Relaxed structures: Hf2Cr3Al

One point defect at a time was put into Hf2Cr3Al: Al vacancy; Al-on-Hf antisite. The perfect cell has 24 atoms. Its lattice was held, and the atoms relaxed.

Hf2Cr3Al (R-3m), relaxed in r2SCAN:
{"group": "R-3m", "cell": {"a": 4.921, "c": 13.003}, "sites": [["Al", "3a", 0, 0, 0], ["Cr", "9d", 0, 0.5, 0.5], ["Hf", "6c", 0, 0, 0.3812]]}

Hf2Cr3Al (R-3m), relaxed in PBEsol:
{"group": "R-3m", "cell": {"a": 4.886, "c": 12.913}, "sites": [["Al", "3a", 0, 0, 0], ["Cr", "9d", 0, 0.5, 0.5], ["Hf", "6c", 0, 0, 0.3806]]}

A neutral Al vacancy in Hf2Cr3Al (R-3m), 24-atom cell, relaxed in r2SCAN:
{"group": "R-3m", "cell": {"a": 9.843, "c": 13.003}, "sites": [["Al", "9e", 0, 0.5, 0], ["Cr", "18g", 0, 0.2547, 0.5], ["Cr", "18h", 0.0798, 0.1596, 0.1686], ["Hf", "6c", 0, 0, 0.3825], ["Hf", "18h", 0.0015, 0.5007, 0.6202]]}

A neutral Al vacancy in Hf2Cr3Al (R-3m), 24-atom cell, relaxed in PBEsol:
{"group": "R-3m", "cell": {"a": 9.771, "c": 12.913}, "sites": [["Al", "9e", 0, 0.5, 0], ["Cr", "18g", 0, 0.255, 0.5], ["Cr", "18h", 0.0798, 0.1597, 0.168], ["Hf", "6c", 0, 0, 0.382], ["Hf", "18h", 0.0022, 0.5011, 0.6207]]}

A neutral Al-on-Hf antisite in Hf2Cr3Al (R-3m), 24-atom cell, relaxed in r2SCAN:
{"group": "R3m", "cell": {"a": 9.843, "c": 13.003}, "sites": [["Al", "3a", 0, 0, 0.0007], ["Al", "3a", 0, 0, 0.6105], ["Al", "9b", 0.0021, 0.5011, 0.0006], ["Cr", "9b", 0.084, 0.1681, 0.1668], ["Cr", "9b", 0.1708, 0.0854, 0.8353], ["Cr", "18c", 0.0003, 0.2504, 0.5008], ["Hf", "3a", 0, 0, 0.3821], ["Hf", "9b", 0.0008, 0.5004, 0.6191], ["Hf", "9b", 0.0058, 0.5029, 0.3787]]}

A neutral Al-on-Hf antisite in Hf2Cr3Al (R-3m), 24-atom cell, relaxed in PBEsol:
{"group": "R3m", "cell": {"a": 9.771, "c": 12.913}, "sites": [["Al", "3a", 0, 0, 0.0009], ["Al", "3a", 0, 0, 0.6112], ["Al", "9b", 0.0016, 0.5008, 0.0007], ["Cr", "9b", 0.0838, 0.1676, 0.1669], ["Cr", "9b", 0.1698, 0.0849, 0.8354], ["Cr", "18c", 0.0001, 0.2497, 0.5007], ["Hf", "3a", 0, 0, 0.3813], ["Hf", "9b", 0.0006, 0.5003, 0.6194], ["Hf", "9b", 0.0049, 0.5024, 0.3785]]}
